Relaxed structures: MgYAuGa

In MgYAuGa, every Au atom was replaced by Cu, Zn or Pd. Each began in the structure of MgYAuGa, and the atoms and the lattice relaxed within its symmetry.

MgYAuGa (F-43m), relaxed in PBEsol (our DFT code):
{"group": "F-43m", "cell": {"a": 6.823}, "sites": [["Au", "4c", 0.25, 0.25, 0.25], ["Ga", "4d", 0.25, 0.25, 0.75], ["Mg", "4b", 0, 0, 0.5], ["Y", "4a", 0, 0, 0]]}

MgYAuGa (F-43m), relaxed in LDA (GPAW):
{"group": "F-43m", "cell": {"a": 6.747}, "sites": [["Au", "4c", 0.25, 0.25, 0.25], ["Ga", "4d", 0.25, 0.25, 0.75], ["Mg", "4b", 0, 0, 0.5], ["Y", "4a", 0, 0, 0]]}

MgYAuGa (F-43m), relaxed in BEEF-vdW (VASP):
{"group": "F-43m", "cell": {"a": 6.956}, "sites": [["Au", "4c", 0.25, 0.25, 0.25], ["Ga", "4d", 0.25, 0.25, 0.75], ["Mg", "4b", 0, 0, 0.5], ["Y", "4a", 0, 0, 0]]}

MgYAuGa (F-43m), relaxed in r2SCAN+D3(BJ) (our DFT code):
{"group": "F-43m", "cell": {"a": 6.835}, "sites": [["Au", "4c", 0.25, 0.25, 0.25], ["Ga", "4d", 0.25, 0.25, 0.75], ["Mg", "4b", 0, 0, 0.5], ["Y", "4a", 0, 0, 0]]}

MgYAuGa (F-43m), relaxed in HSE06 (our DFT code):
{"group": "F-43m", "cell": {"a": 6.895}, "sites": [["Au", "4c", 0.25, 0.25, 0.25], ["Ga", "4d", 0.25, 0.25, 0.75], ["Mg", "4b", 0, 0, 0.5], ["Y", "4a", 0, 0, 0]]}

MgYCuGa (F-43m), relaxed in PBEsol (our DFT code):
{"group": "F-43m", "cell": {"a": 6.671}, "sites": [["Cu", "4c", 0.25, 0.25, 0.25], ["Ga", "4d", 0.25, 0.25, 0.75], ["Mg", "4b", 0, 0, 0.5], ["Y", "4a", 0, 0, 0]]}

MgYCuGa (F-43m), relaxed in LDA (GPAW):
{"group": "F-43m", "cell": {"a": 6.585}, "sites": [["Cu", "4c", 0.25, 0.25, 0.25], ["Ga", "4d", 0.25, 0.25, 0.75], ["Mg", "4b", 0, 0, 0.5], ["Y", "4a", 0, 0, 0]]}

MgYCuGa (F-43m), relaxed in BEEF-vdW (VASP):
{"group": "F-43m", "cell": {"a": 6.795}, "sites": [["Cu", "4c", 0.25, 0.25, 0.25], ["Ga", "4d", 0.25, 0.25, 0.75], ["Mg", "4b", 0, 0, 0.5], ["Y", "4a", 0, 0, 0]]}

MgYCuGa (F-43m), relaxed in r2SCAN+D3(BJ) (our DFT code):
{"group": "F-43m", "cell": {"a": 6.678}, "sites": [["Cu", "4c", 0.25, 0.25, 0.25], ["Ga", "4d", 0.25, 0.25, 0.75], ["Mg", "4b", 0, 0, 0.5], ["Y", "4a", 0, 0, 0]]}

MgYCuGa (F-43m), relaxed in HSE06 (our DFT code):
{"group": "F-43m", "cell": {"a": 6.764}, "sites": [["Cu", "4c", 0.25, 0.25, 0.25], ["Ga", "4d", 0.25, 0.25, 0.75], ["Mg", "4b", 0, 0, 0.5], ["Y", "4a", 0, 0, 0]]}

MgYZnGa (F-43m), relaxed in PBEsol (our DFT code):
{"group": "F-43m", "cell": {"a": 6.781}, "sites": [["Ga", "4d", 0.25, 0.25, 0.75], ["Mg", "4b", 0, 0, 0.5], ["Y", "4a", 0, 0, 0], ["Zn", "4c", 0.25, 0.25, 0.25]]}

MgYZnGa (F-43m), relaxed in LDA (GPAW):
{"group": "F-43m", "cell": {"a": 6.689}, "sites": [["Ga", "4d", 0.25, 0.25, 0.75], ["Mg", "4b", 0, 0, 0.5], ["Y", "4a", 0, 0, 0], ["Zn", "4c", 0.25, 0.25, 0.25]]}

MgYZnGa (F-43m), relaxed in BEEF-vdW (VASP):
{"group": "F-43m", "cell": {"a": 6.908}, "sites": [["Ga", "4d", 0.25, 0.25, 0.75], ["Mg", "4b", 0, 0, 0.5], ["Y", "4a", 0, 0, 0], ["Zn", "4c", 0.25, 0.25, 0.25]]}

MgYZnGa (F-43m), relaxed in r2SCAN+D3(BJ) (our DFT code):
{"group": "F-43m", "cell": {"a": 6.785}, "sites": [["Ga", "4d", 0.25, 0.25, 0.75], ["Mg", "4b", 0, 0, 0.5], ["Y", "4a", 0, 0, 0], ["Zn", "4c", 0.25, 0.25, 0.25]]}

MgYZnGa (F-43m), relaxed in HSE06 (our DFT code):
{"group": "F-43m", "cell": {"a": 6.87}, "sites": [["Ga", "4d", 0.25, 0.25, 0.75], ["Mg", "4b", 0, 0, 0.5], ["Y", "4a", 0, 0, 0], ["Zn", "4c", 0.25, 0.25, 0.25]]}

MgYPdGa (F-43m), relaxed in PBEsol (our DFT code):
{"group": "F-43m", "cell": {"a": 6.725}, "sites": [["Ga", "4d", 0.25, 0.25, 0.75], ["Mg", "4b", 0, 0, 0.5], ["Pd", "4c", 0.25, 0.25, 0.25], ["Y", "4a", 0, 0, 0]]}

MgYPdGa (F-43m), relaxed in LDA (GPAW):
{"group": "F-43m", "cell": {"a": 6.646}, "sites": [["Ga", "4d", 0.25, 0.25, 0.75], ["Mg", "4b", 0, 0, 0.5], ["Pd", "4c", 0.25, 0.25, 0.25], ["Y", "4a", 0, 0, 0]]}

MgYPdGa (F-43m), relaxed in BEEF-vdW (VASP):
{"group": "F-43m", "cell": {"a": 6.852}, "sites": [["Ga", "4d", 0.25, 0.25, 0.75], ["Mg", "4b", 0, 0, 0.5], ["Pd", "4c", 0.25, 0.25, 0.25], ["Y", "4a", 0, 0, 0]]}

MgYPdGa (F-43m), relaxed in r2SCAN+D3(BJ) (our DFT code):
{"group": "F-43m", "cell": {"a": 6.735}, "sites": [["Ga", "4d", 0.25, 0.25, 0.75], ["Mg", "4b", 0, 0, 0.5], ["Pd", "4c", 0.25, 0.25, 0.25], ["Y", "4a", 0, 0, 0]]}

MgYPdGa (F-43m), relaxed in HSE06 (our DFT code):
{"group": "F-43m", "cell": {"a": 6.8}, "sites": [["Ga", "4d", 0.25, 0.25, 0.75], ["Mg", "4b", 0, 0, 0.5], ["Pd", "4c", 0.25, 0.25, 0.25], ["Y", "4a", 0, 0, 0]]}

MgYZnGa (F-43m), held on the lattice of MgYAuGa, relaxed in r2SCAN (our DFT code):
{"group": "F-43m", "cell": {"a": 6.88}, "sites": [["Ga", "4d", 0.25, 0.25, 0.75], ["Mg", "4b", 0, 0, 0.5], ["Y", "4a", 0, 0, 0], ["Zn", "4c", 0.25, 0.25, 0.25]]}

MgYZnGa (F-43m), held on the lattice of MgYAuGa, relaxed in PBEsol (our DFT code):
{"group": "F-43m", "cell": {"a": 6.823}, "sites": [["Ga", "4d", 0.25, 0.25, 0.75], ["Mg", "4b", 0, 0, 0.5], ["Y", "4a", 0, 0, 0], ["Zn", "4c", 0.25, 0.25, 0.25]]}

MgYZnGa (F-43m), held on the lattice of MgYAuGa, relaxed in LDA (GPAW):
{"group": "F-43m", "cell": {"a": 6.747}, "sites": [["Ga", "4d", 0.25, 0.25, 0.75], ["Mg", "4b", 0, 0, 0.5], ["Y", "4a", 0, 0, 0], ["Zn", "4c", 0.25, 0.25, 0.25]]}

MgYZnGa (F-43m), held on the lattice of MgYAuGa, relaxed in BEEF-vdW (VASP):
{"group": "F-43m", "cell": {"a": 6.956}, "sites": [["Ga", "4d", 0.25, 0.25, 0.75], ["Mg", "4b", 0, 0, 0.5], ["Y", "4a", 0, 0, 0], ["Zn", "4c", 0.25, 0.25, 0.25]]}

MgYZnGa (F-43m), held on the lattice of MgYAuGa, relaxed in r2SCAN+D3(BJ) (our DFT code):
{"group": "F-43m", "cell": {"a": 6.835}, "sites": [["Ga", "4d", 0.25, 0.25, 0.75], ["Mg", "4b", 0, 0, 0.5], ["Y", "4a", 0, 0, 0], ["Zn", "4c", 0.25, 0.25, 0.25]]}

MgYZnGa (F-43m), held on the lattice of MgYAuGa, relaxed in HSE06 (our DFT code):
{"group": "F-43m", "cell": {"a": 6.895}, "sites": [["Ga", "4d", 0.25, 0.25, 0.75], ["Mg", "4b", 0, 0, 0.5], ["Y", "4a", 0, 0, 0], ["Zn", "4c", 0.25, 0.25, 0.25]]}
